Relaxed structures: Cd2Hg8S5Se5

In Cd2Hg8S5Se5, one Hg atom in 16 (site 8 of 8) was replaced by Al, Cu or In. All runs used one cell of 40 atoms, in which the atoms and the lattice relaxed.

Cd2Hg8S5Se5 (Cm), relaxed in PBEsol (our DFT code):
{"group": "Cm", "cell": {"a": 30.224, "b": 4.241, "c": 8.484, "beta": 98.06}, "sites": [["Cd", "2a", 0.4979, 0, 0.2406], ["Cd", "2a", 0.498, 0, 0.7574], ["Hg", "2a", 0.1011, 0, 0.5501], ["Hg", "2a", 0.1038, 0, 0.0524], ["Hg", "2a", 0.1972, 0.5, 0.8459], ["Hg", "2a", 0.1983, 0.5, 0.3516], ["Hg", "2a", 0.303, 0, 0.1495], ["Hg", "2a", 0.3036, 0, 0.654], ["Hg", "2a", 0.3967, 0.5, 0.4477], ["Hg", "2a", 0.4005, 0.5, 0.9506], ["S", "2a", 0.1492, 0.5, 0.5735], ["S", "2a", 0.151, 0.5, 0.0764], ["S", "2a", 0.3508, 0.5, 0.1719], ["S", "2a", 0.3512, 0.5, 0.679], ["S", "2a", 0.4485, 0, 0.9742], ["Se", "2a", 0.0495, 0, 0.2714], ["Se", "2a", 0.0498, 0, 0.7783], ["Se", "2a", 0.2499, 0, 0.8742], ["Se", "2a", 0.2512, 0, 0.3765], ["Se", "2a", 0.4493, 0, 0.4748]]}

Cd2Hg8S5Se5 (started in Cm), relaxed in vdW-DF2 (VASP):
40
Lattice="0.0003 8.943 0 -1.2521 0 8.8533 15.9303 -2.2352 -0.0007" pbc="T T T"
Hg 3.223 0.002 0.463
Hg 3.223 4.473 0.463
S 4.707 2.237 0.676
S 4.707 6.708 0.676
Hg 9.469 0.001 1.32
Hg 9.469 4.472 1.32
S 10.976 2.237 1.524
S 10.976 6.708 1.524
Cd 15.559 0.001 2.125
Cd 15.559 4.472 2.125
Se 1.206 0 2.394
Se 1.206 4.472 2.394
Hg 5.879 2.235 3.117
Hg 5.879 6.707 3.117
Se 7.535 0 3.334
Se 7.535 4.471 3.334
Hg 12.11 2.234 3.966
Hg 12.11 6.706 3.966
Se 13.751 -0.001 4.207
Se 13.751 4.471 4.207
Hg 2.497 -0.001 4.866
Hg 2.497 4.47 4.866
S 4.018 2.235 5.073
S 4.019 6.707 5.073
Hg 8.858 0.002 5.795
Hg 8.858 4.473 5.795
S 10.355 2.237 6.011
S 10.355 6.708 6.011
Cd 14.916 0.002 6.709
Cd 14.916 4.473 6.709
Se 0.579 0.001 6.892
Se 0.579 4.472 6.892
Hg 5.218 2.234 7.482
Hg 5.218 6.706 7.482
Se 6.866 -0.001 7.739
Se 6.866 4.47 7.739
Hg 11.579 2.236 8.416
Hg 11.579 6.708 8.416
S 13.1 0.001 8.629
S 13.101 4.472 8.629

Cd2Hg8S5Se5 (started in Cm), relaxed in HSE06 (our DFT code):
40
Lattice="0.0003 8.5511 -0.0001 -1.1985 -0.0002 8.4672 15.2092 -2.1372 -0.0061" pbc="T T T"
Hg 3.092 0.001 0.442
Hg 3.093 4.276 0.442
S 4.504 2.138 0.644
S 4.504 6.414 0.644
Hg 9.026 0.001 1.262
Hg 9.026 4.276 1.261
S 10.461 2.138 1.453
S 10.461 6.414 1.453
Cd 14.859 0.001 2.035
Cd 14.859 4.276 2.035
Se 1.189 0 2.299
Se 1.189 4.275 2.299
Hg 5.619 2.137 2.975
Hg 5.619 6.413 2.975
Se 7.188 0 3.184
Se 7.188 4.275 3.184
Hg 11.538 2.138 3.787
Hg 11.538 6.414 3.787
Se 13.092 0 4.014
Se 13.092 4.276 4.013
Hg 2.413 0 4.657
Hg 2.413 4.276 4.657
S 3.856 2.138 4.856
S 3.856 6.414 4.856
Hg 8.439 0.001 5.533
Hg 8.439 4.276 5.533
S 9.864 2.138 5.741
S 9.865 6.414 5.741
Cd 14.244 0 6.404
Cd 14.244 4.276 6.404
Se 0.588 0 6.59
Se 0.588 4.275 6.589
Hg 4.995 2.137 7.162
Hg 4.995 6.413 7.162
Se 6.555 0 7.4
Se 6.555 4.275 7.4
Hg 11.028 2.138 8.041
Hg 11.028 6.414 8.041
S 12.469 0 8.243
S 12.469 4.276 8.243

Al substituting for Hg (site 8 of 8) in Cd2Hg8S5Se5 (Cm), 1 in 16, relaxed in r2SCAN (our DFT code):
40
Lattice="0.0023 8.5543 0.0009 -1.1992 0.0006 8.4706 15.1728 -2.1346 -0.0127" pbc="T T T"
Hg 3.144 0.029 0.434
Hg 2.933 4.253 0.404
S 4.491 2.188 0.59
S 4.425 6.372 0.62
Hg 9.018 -0.027 1.322
Hg 9.016 4.31 1.323
S 10.444 2.14 1.439
S 10.603 6.417 1.694
Cd 14.798 -0.037 2.051
Cd 14.817 4.32 2.055
Se 1.198 0.006 2.299
Se 1.093 4.268 2.355
Hg 5.533 2.151 2.94
Hg 5.539 6.405 2.942
Se 7.126 -0.007 3.164
Se 7.148 4.284 3.183
Hg 11.383 2.147 3.77
Al 11.524 6.419 3.788
Se 12.912 -0.152 3.979
Se 12.92 4.437 3.98
Hg 2.426 0.028 4.677
Hg 2.46 4.251 4.684
S 3.886 2.137 4.914
S 3.829 6.417 4.868
Hg 8.422 -0.026 5.465
Hg 8.464 4.323 5.475
S 10.07 6.427 5.554
S 9.839 2.136 5.753
Cd 14.168 -0.039 6.363
Cd 14.178 4.321 6.365
Se 0.476 4.272 6.507
Se 0.563 0.002 6.592
Hg 5.131 2.15 7.208
Hg 4.943 6.408 7.182
Se 6.631 -0.063 7.422
Se 6.655 4.344 7.415
Hg 10.972 2.147 8.037
Hg 11.183 6.418 8.081
S 12.445 0.036 8.244
S 12.454 4.249 8.248

Al substituting for Hg (site 8 of 8) in Cd2Hg8S5Se5 (Cm), 1 in 16, relaxed in PBEsol (our DFT code):
40
Lattice="0.0026 8.4809 0.0005 -1.1875 0.0002 8.3919 15.0548 -2.1156 -0.0082" pbc="T T T"
Hg 3.103 0.026 0.428
Hg 2.939 4.221 0.405
S 4.454 2.161 0.596
S 4.396 6.325 0.612
Hg 8.949 -0.016 1.309
Hg 8.957 4.272 1.31
S 10.363 2.123 1.432
S 10.507 6.367 1.653
Cd 14.687 -0.036 2.029
Cd 14.702 4.281 2.031
Se 1.189 0.004 2.283
Se 1.092 4.232 2.324
Hg 5.51 2.129 2.919
Hg 5.491 6.35 2.915
Se 7.073 -0.013 3.141
Se 7.094 4.252 3.152
Hg 11.322 2.128 3.742
Al 11.428 6.365 3.757
Se 12.824 -0.137 3.95
Se 12.832 4.387 3.95
Hg 2.425 0.024 4.633
Hg 2.431 4.219 4.636
S 3.803 6.357 4.828
S 3.853 2.123 4.859
Hg 8.367 -0.018 5.423
Hg 8.395 4.277 5.429
S 9.97 6.371 5.532
S 9.765 2.12 5.699
Cd 14.062 -0.037 6.319
Cd 14.071 4.282 6.321
Se 0.565 0.001 6.524
Se 0.482 4.234 6.458
Hg 5.062 2.13 7.137
Hg 4.924 6.353 7.118
Se 6.595 4.294 7.349
Se 6.573 -0.051 7.352
Hg 10.891 2.127 7.965
Hg 11.074 6.363 8.001
S 12.344 0.034 8.172
S 12.351 4.213 8.175

Al substituting for Hg (site 8 of 8) in Cd2Hg8S5Se5 (Cm), 1 in 16, relaxed in vdW-DF2 (VASP):
40
Lattice="0.0023 8.9334 0.0017 -1.2531 0.0014 8.8623 15.7977 -2.2293 -0.0217" pbc="T T T"
Hg 3.308 0.03 0.445
Hg 3.002 4.447 0.409
S 4.676 2.3 0.604
S 4.606 6.644 0.641
Hg 9.404 -0.076 1.396
Hg 9.379 4.552 1.395
S 10.841 2.239 1.559
S 11.105 6.699 1.829
Cd 15.399 -0.027 2.123
Cd 15.414 4.499 2.129
Se 1.211 0.005 2.356
Se 1.11 4.458 2.477
Hg 5.72 2.239 3.077
Hg 5.764 6.684 3.083
Se 7.409 -0.004 3.305
Se 7.427 4.464 3.337
Hg 11.989 2.239 3.953
Al 11.999 6.704 3.955
Se 13.469 -0.208 4.156
Se 13.475 4.683 4.16
Hg 2.409 0.03 4.873
Hg 2.579 4.442 4.913
S 4.016 2.207 5.148
S 3.957 6.724 5.09
Hg 8.791 -0.071 5.695
Hg 8.849 4.585 5.709
S 10.577 6.721 5.769
S 10.235 2.238 5.947
Cd 14.724 -0.033 6.659
Cd 14.736 4.504 6.662
Se 0.456 4.461 6.789
Se 0.529 0.003 6.927
Hg 5.371 2.239 7.532
Hg 5.15 6.688 7.499
Se 6.957 4.543 7.747
Se 6.936 -0.078 7.762
Hg 11.203 2.24 8.372
Hg 11.837 6.7 8.509
S 12.94 0.097 8.621
S 12.95 4.375 8.625

Al substituting for Hg (site 8 of 8) in Cd2Hg8S5Se5 (Cm), 1 in 16, relaxed in HSE06 (our DFT code):
40
Lattice="0.0003 8.5472 0.001 -1.1963 0.001 8.4642 15.2014 -2.1363 -0.0036" pbc="T T T"
Hg 3.113 0.02 0.427
Hg 2.985 4.254 0.41
S 4.493 2.167 0.609
S 4.447 6.383 0.62
Hg 9.028 -0.018 1.319
Hg 9.034 4.295 1.321
S 10.465 2.136 1.458
S 10.614 6.412 1.693
Cd 14.833 -0.036 2.056
Cd 14.842 4.311 2.059
Se 1.2 0.004 2.309
Se 1.11 4.27 2.337
Hg 5.573 2.143 2.948
Hg 5.552 6.401 2.945
Se 7.149 -0.014 3.171
Se 7.164 4.286 3.179
Hg 11.438 2.139 3.78
Al 11.53 6.411 3.793
Se 12.938 -0.157 3.989
Se 12.941 4.433 3.99
Hg 2.457 0.019 4.672
Hg 2.445 4.254 4.671
S 3.887 2.143 4.897
S 3.847 6.403 4.875
Hg 8.44 -0.017 5.471
Hg 8.46 4.302 5.475
S 10.073 6.416 5.563
S 9.862 2.136 5.743
Cd 14.206 -0.036 6.378
Cd 14.212 4.311 6.379
Se 0.496 4.271 6.522
Se 0.576 0.003 6.574
Hg 5.101 2.144 7.197
Hg 4.988 6.403 7.183
Se 6.644 -0.046 7.418
Se 6.66 4.322 7.417
Hg 10.976 2.138 8.033
Hg 11.208 6.41 8.075
S 12.462 0.031 8.248
S 12.466 4.243 8.25

Cu substituting for Hg (site 8 of 8) in Cd2Hg8S5Se5 (Cm), 1 in 16, relaxed in r2SCAN (our DFT code):
40
Lattice="-0.0001 8.4523 0.0003 -1.1871 0.0003 8.3847 15.2641 -2.1134 0.022" pbc="T T T"
Hg 3.14 0.007 0.438
Hg 2.98 4.22 0.415
S 4.518 2.15 0.617
S 4.496 6.304 0.637
Hg 9.147 -0.063 1.313
Hg 9.15 4.289 1.314
S 10.517 2.112 1.487
S 10.628 6.341 1.666
Cd 14.842 -0.031 2.073
Cd 14.846 4.257 2.074
Se 1.195 0.003 2.267
Se 1.113 4.224 2.309
Hg 5.609 2.122 2.944
Hg 5.642 6.33 2.949
Se 7.215 0.006 3.159
Se 7.232 4.22 3.17
Hg 11.709 2.112 3.791
Cu 11.556 6.34 3.771
Se 13.006 -0.193 3.975
Se 13.005 4.419 3.975
Hg 2.407 0.007 4.623
Hg 2.44 4.218 4.627
S 3.877 6.341 4.824
S 3.893 2.111 4.851
Hg 8.558 -0.064 5.468
Hg 8.587 4.287 5.471
S 10.088 6.346 5.544
S 9.933 2.107 5.683
Cd 14.231 -0.031 6.317
Cd 14.23 4.257 6.318
Se 0.576 0.001 6.537
Se 0.51 4.227 6.472
Hg 5.122 2.121 7.129
Hg 5.035 6.328 7.115
Se 6.665 -0.029 7.357
Se 6.686 4.255 7.352
Hg 11.076 2.113 7.987
Hg 10.993 6.34 7.976
S 12.51 -0.012 8.188
S 12.51 4.239 8.189

Cu substituting for Hg (site 8 of 8) in Cd2Hg8S5Se5 (Cm), 1 in 16, relaxed in PBEsol (our DFT code):
40
Lattice="0.0002 8.378 0 -1.1765 0 8.3104 15.1334 -2.0943 0.0228" pbc="T T T"
Hg 3.093 0.007 0.433
Hg 2.968 4.184 0.415
S 4.477 2.125 0.617
S 4.457 6.256 0.631
Hg 9.072 -0.062 1.298
Hg 9.077 4.252 1.299
S 10.429 2.093 1.472
S 10.542 6.286 1.65
Cd 14.71 -0.027 2.061
Cd 14.714 4.217 2.062
Se 1.18 0.003 2.255
Se 1.108 4.187 2.286
Hg 5.571 2.101 2.917
Hg 5.589 6.275 2.919
Se 7.16 0.003 3.133
Se 7.175 4.186 3.141
Cu 11.442 6.284 3.736
Hg 11.597 2.094 3.758
Se 12.885 -0.195 3.94
Se 12.885 4.385 3.94
Hg 2.403 0.005 4.584
Hg 2.417 4.183 4.585
S 3.863 2.096 4.803
S 3.849 6.282 4.784
Hg 8.491 -0.063 5.425
Hg 8.51 4.251 5.428
S 10.005 6.289 5.498
S 9.847 2.09 5.637
Cd 14.109 -0.027 6.256
Cd 14.109 4.217 6.256
Se 0.512 4.189 6.419
Se 0.572 0.001 6.472
Hg 5.06 2.101 7.066
Hg 4.996 6.274 7.056
Se 6.607 -0.024 7.292
Se 6.624 4.212 7.289
Hg 10.989 2.094 7.916
Hg 10.914 6.284 7.906
S 12.407 -0.011 8.116
S 12.407 4.2 8.117

Cu substituting for Hg (site 8 of 8) in Cd2Hg8S5Se5 (Cm), 1 in 16, relaxed in vdW-DF2 (VASP):
40
Lattice="-0.0003 8.838 0.0011 -1.2405 0.0011 8.7626 15.9494 -2.2102 0.0227" pbc="T T T"
Hg 3.069 4.416 0.43
Hg 3.287 0.005 0.458
S 4.708 2.255 0.636
S 4.685 6.585 0.674
Hg 9.566 -0.073 1.37
Hg 9.561 4.489 1.372
S 11.001 2.209 1.552
S 11.134 6.628 1.76
Cd 15.505 -0.032 2.163
Cd 15.512 4.454 2.166
Se 1.221 0.006 2.352
Se 1.13 4.417 2.422
Hg 5.832 2.219 3.071
Hg 5.918 6.621 3.088
Se 7.544 0.019 3.301
Se 7.559 4.401 3.317
Cu 12.078 6.628 3.942
Hg 12.242 2.207 3.959
Se 13.61 -0.212 4.158
Se 13.609 4.63 4.158
Hg 2.466 0.009 4.825
Hg 2.553 4.407 4.837
S 4.035 6.639 5.028
S 4.056 2.198 5.076
Hg 8.946 -0.073 5.719
Hg 8.981 4.484 5.723
S 10.573 6.635 5.784
S 10.393 2.201 5.944
Cd 14.868 -0.03 6.605
Cd 14.867 4.453 6.605
Se 0.506 4.421 6.749
Se 0.571 0.002 6.842
Hg 5.226 6.619 7.426
Hg 5.371 2.221 7.455
Se 6.963 -0.043 7.69
Se 6.985 4.466 7.682
Hg 11.578 2.209 8.348
Hg 11.53 6.628 8.341
S 13.104 -0.005 8.561
S 13.106 4.425 8.564

Cu substituting for Hg (site 8 of 8) in Cd2Hg8S5Se5 (Cm), 1 in 16, relaxed in HSE06 (our DFT code):
40
Lattice="-0.0003 8.4197 0.0023 -1.1899 0.0023 8.4007 15.2783 -2.1055 0.0184" pbc="T T T"
Hg 3.105 0.002 0.436
Hg 2.993 4.207 0.425
S 4.519 2.13 0.63
S 4.509 6.289 0.641
Hg 9.138 -0.06 1.305
Hg 9.146 4.271 1.305
S 10.535 2.103 1.479
S 10.625 6.318 1.625
Cd 14.858 -0.027 2.073
Cd 14.857 4.238 2.074
Se 1.202 0.001 2.285
Se 1.134 4.211 2.314
Hg 5.624 2.112 2.946
Hg 5.646 6.306 2.949
Se 7.234 0.005 3.167
Se 7.249 4.204 3.173
Hg 11.673 2.104 3.79
Cu 11.561 6.317 3.778
Se 13.03 -0.171 3.983
Se 13.027 4.383 3.983
Hg 2.426 0.003 4.63
Hg 2.435 4.208 4.634
S 3.898 6.313 4.838
S 3.904 2.108 4.85
Hg 8.55 -0.059 5.482
Hg 8.57 4.271 5.484
S 10.07 6.322 5.59
S 9.944 2.102 5.7
Cd 14.252 -0.025 6.329
Cd 14.248 4.239 6.329
Se 0.593 0.001 6.536
Se 0.537 4.213 6.495
Hg 5.095 2.112 7.147
Hg 5.052 6.306 7.14
Se 6.663 -0.014 7.367
Se 6.68 4.224 7.365
Hg 11.104 2.106 8
Hg 10.981 6.319 7.984
S 12.531 -0.014 8.2
S 12.528 4.229 8.201

In substituting for Hg (site 8 of 8) in Cd2Hg8S5Se5 (Cm), 1 in 16, relaxed in r2SCAN (our DFT code):
40
Lattice="0.0022 8.577 0.0003 -1.2027 0 8.4967 15.2672 -2.1404 -0.0056" pbc="T T T"
Hg 3.124 0.017 0.442
Hg 3.047 4.273 0.431
S 4.515 2.162 0.625
S 4.478 6.416 0.643
Hg 9.035 0.035 1.281
Hg 9.039 4.263 1.282
S 10.531 2.146 1.426
S 10.558 6.436 1.531
Cd 14.935 -0.015 2.035
Cd 14.947 4.309 2.036
Se 1.199 0.003 2.317
Se 1.155 4.283 2.334
Hg 5.602 2.151 2.966
Hg 5.606 6.43 2.966
Se 7.196 -0.002 3.187
Se 7.206 4.293 3.192
Hg 11.423 2.151 3.781
In 11.614 6.436 3.81
Se 13.108 -0.009 4.021
Se 13.114 4.305 4.02
Hg 2.459 0.018 4.684
Hg 2.463 4.273 4.685
S 3.893 2.146 4.898
S 3.861 6.431 4.869
Hg 8.437 0.036 5.527
Hg 8.452 4.263 5.53
S 9.971 6.437 5.709
S 9.918 2.144 5.801
Cd 14.313 -0.016 6.436
Cd 14.317 4.309 6.437
Se 0.59 0 6.604
Se 0.551 4.285 6.576
Hg 5.071 2.15 7.211
Hg 4.952 6.431 7.194
Se 6.602 -0.037 7.434
Se 6.612 4.328 7.432
Hg 11.143 2.151 8.08
Hg 11.135 6.437 8.08
S 12.545 -0.001 8.275
S 12.55 4.297 8.277

In substituting for Hg (site 8 of 8) in Cd2Hg8S5Se5 (Cm), 1 in 16, relaxed in PBEsol (our DFT code):
40
Lattice="0.0023 8.5038 0.0004 -1.1914 0 8.4221 15.1335 -2.1218 -0.0041" pbc="T T T"
Hg 3.094 0.015 0.436
Hg 3.034 4.24 0.427
S 4.473 2.141 0.625
S 4.443 6.364 0.634
Hg 8.961 0.029 1.273
Hg 8.965 4.231 1.273
S 10.429 2.128 1.424
S 10.454 6.381 1.5
Cd 14.807 -0.014 2.01
Cd 14.816 4.271 2.011
Se 1.19 0.001 2.297
Se 1.152 4.247 2.31
Hg 5.561 2.132 2.942
Hg 5.548 6.377 2.94
Se 7.129 -0.006 3.16
Se 7.137 4.261 3.164
Hg 11.358 2.133 3.753
In 11.507 6.382 3.777
Se 13.009 0 3.99
Se 13.013 4.261 3.99
Hg 2.442 0.015 4.642
Hg 2.441 4.239 4.642
S 3.828 6.376 4.833
S 3.855 2.128 4.851
Hg 8.372 0.03 5.477
Hg 8.383 4.23 5.479
S 9.826 2.127 5.74
S 9.868 6.382 5.676
Cd 14.185 -0.014 6.392
Cd 14.191 4.27 6.393
Se 0.586 0 6.545
Se 0.553 4.248 6.522
Hg 5.011 2.132 7.146
Hg 4.931 6.377 7.133
Se 6.544 -0.027 7.368
Se 6.552 4.283 7.367
Hg 11.014 2.133 8.006
Hg 11.042 6.382 8.01
S 12.424 0.007 8.204
S 12.429 4.253 8.206

In substituting for Hg (site 8 of 8) in Cd2Hg8S5Se5 (Cm), 1 in 16, relaxed in vdW-DF2 (VASP):
40
Lattice="0.002 8.9575 0.0008 -1.2544 0.0005 8.8659 15.9664 -2.2359 0.0002" pbc="T T T"
Hg 3.155 4.46 0.447
Hg 3.25 0.022 0.462
S 4.716 2.261 0.639
S 4.669 6.698 0.681
Hg 9.462 0.033 1.345
Hg 9.462 4.458 1.346
S 11.026 2.243 1.5
S 11.071 6.721 1.634
Cd 15.61 -0.017 2.124
Cd 15.627 4.501 2.127
Se 1.225 0.005 2.408
Se 1.173 4.471 2.434
Hg 5.822 2.245 3.092
Hg 5.893 6.711 3.099
Se 7.525 0.01 3.327
Se 7.537 4.466 3.337
Hg 11.996 2.246 3.957
In 12.168 6.722 3.984
Se 13.728 -0.027 4.204
Se 13.734 4.513 4.203
Hg 2.538 0.023 4.885
Hg 2.555 4.46 4.888
S 4.061 2.239 5.125
S 4.026 6.718 5.067
Hg 8.834 0.036 5.77
Hg 8.856 4.461 5.777
S 10.467 6.725 5.941
S 10.388 2.24 6.053
Cd 14.963 -0.019 6.724
Cd 14.966 4.5 6.725
Se 0.587 -0.001 6.894
Se 0.543 4.475 6.855
Hg 5.351 2.243 7.532
Hg 5.139 6.713 7.499
Se 6.915 -0.062 7.763
Se 6.926 4.541 7.76
Hg 11.658 2.248 8.436
Hg 11.667 6.723 8.441
S 13.145 0.003 8.642
S 13.151 4.485 8.647

In substituting for Hg (site 8 of 8) in Cd2Hg8S5Se5 (Cm), 1 in 16, relaxed in HSE06 (our DFT code):
40
Lattice="-0.0019 8.5694 -0.0004 -1.2022 -0.0001 8.4934 15.2818 -2.1457 -0.0025" pbc="T T T"
Hg 3.117 0.013 0.439
Hg 3.063 4.272 0.431
S 4.523 2.154 0.633
S 4.487 6.416 0.638
Hg 9.042 0.033 1.282
Hg 9.043 4.246 1.282
S 10.54 2.14 1.446
S 10.546 6.426 1.525
Cd 14.951 -0.018 2.031
Cd 14.96 4.296 2.033
Se 1.206 0.004 2.318
Se 1.169 4.281 2.329
Hg 5.632 2.144 2.97
Hg 5.596 6.422 2.965
Se 7.205 -0.013 3.187
Se 7.209 4.296 3.189
Hg 11.491 2.141 3.791
In 11.593 6.422 3.806
Se 13.119 -0.031 4.023
Se 13.124 4.308 4.023
Hg 2.463 0.012 4.681
Hg 2.46 4.271 4.68
S 3.901 2.144 4.891
S 3.867 6.426 4.875
Hg 8.445 0.034 5.525
Hg 8.45 4.246 5.526
S 9.956 6.426 5.71
S 9.931 2.139 5.783
Cd 14.325 -0.018 6.447
Cd 14.331 4.295 6.447
Se 0.596 0.003 6.6
Se 0.564 4.282 6.579
Hg 5.065 2.144 7.207
Hg 4.976 6.422 7.194
Se 6.611 -0.031 7.432
Se 6.616 4.314 7.432
Hg 11.129 2.141 8.075
Hg 11.128 6.42 8.074
S 12.541 -0.005 8.274
S 12.547 4.282 8.276
